Crystal record: MoCrO3F2 (P21/m)

The starting structure is that of CuWO3F2 (P21/m), with Cu replaced by Cr, and W replaced by Mo.

Method
VASP relaxed the atoms and the lattice in PBE+U, with PBE PAW potentials (O, F, Cr_pv, Mo_pv), a 520 eV cutoff, Gaussian smearing of 0.05 eV, U = 3.7 eV on Cr d, U = 4.38 eV on Mo d and 7×2×4 k-points along the computed cell's own vectors. r2SCAN was run once at that geometry, with no U, from the same starting spins. Its potential for Cr has the 3p shell in the core. The spins are collinear and spin–orbit coupling is left out, so no moment has an orbital part. An atom's moment is the part within a sphere round it, so the atoms' moments needn't add up to the cell's. In a test, such moments on V to Ni lay typically 0.2 to 0.4 μB from measured ordered moments. In a test, a search of spin orders like the one below ended with antiparallel spins for three in four known antiferromagnets, and with parallel ones for seven in eight ferromagnets.

Computing times, on virtual CPUs of a shared Intel Xeon server
Method | k-points | Work | Runs | Total CPU time
PBE+U (VASP) | 7×2×4 | 1 cell of 14 atoms, relaxed | 7 | 5.5 h
r2SCAN (VASP) | 7×2×4 | 1 cell of 14 atoms, fixed geometry | 1 | 50 min
A total includes any relaxation, mostly from another method's geometry, and further runs for band edges, spin states, other properties or references, whose cells and meshes can differ.

The PBE+U formation energy is against the pure elements, each relaxed by the same method but with no U on Cr or Mo. It includes the fitted corrections of Wang et al. (2021) that the Materials Project uses: −0.687 eV for each O, −0.462 eV for each F, −1.999 eV for each Cr and −3.202 eV for each Mo. In a test on known compounds, such values lay typically 0.05 eV per atom from measured enthalpies, and over 0.18 in one case of ten. It doesn't show whether the crystal is stable against other compounds.

Results
Net spin moment of the 14-atom cell: PBE+U gives 8.00 μB, r2SCAN gives 8.00 μB
Formation energy: PBE+U gives −2.385 eV/atom
Volume: PBE+U gives 13.87 Å³ per atom

In PBE+U the state given has parallel spins, and a gap at the computed k-points. Its spins started with sizes of 4 μB on Cr and 1 μB on Mo. The crystal was first relaxed from a start with parallel spins, and two other patterns of signs were then tried at that geometry. The first state is the one given. The nearest other had antiparallel spins that cancel, and lay within 1 meV per atom of Cr of it, above or below. So small a difference leaves the true order open. The relaxation kept the symmetry of the atoms and their starting spins. Any distortions of under 0.02 Å were then averaged out.

Structure
The crystal is monoclinic (P21/m). Its 14-atom cell in POSCAR format:
MoCrO3F2
1.0
3.7163 0 -0.0462
0 10.0164 0
-1.47 0 5.2355
O F Cr Mo
6 4 2 2
Direct
0.1343 0.6166 0.8192
0.8657 0.3834 0.1808
0.8657 0.1166 0.1808
0.2447 0.25 0.8854
0.7553 0.75 0.1146
0.1343 0.8834 0.8192
0.3542 0.8904 0.3531
0.6458 0.1096 0.6469
0.6458 0.3904 0.6469
0.3542 0.6096 0.3531
0 0.5 0.5
0 0 0.5
0.7723 0.25 0.9679
0.2277 0.75 0.0321

Spin moments in μB, in the same order of atoms:
PBE+U: −0.04 −0.04 −0.04 0.00 0.00 −0.04 0.00 0.00 0.00 0.00 3.73 3.73 0.16 0.16
r2SCAN: −0.04 −0.04 −0.04 0.01 0.01 −0.04 0.01 0.01 0.01 0.01 3.66 3.66 0.18 0.18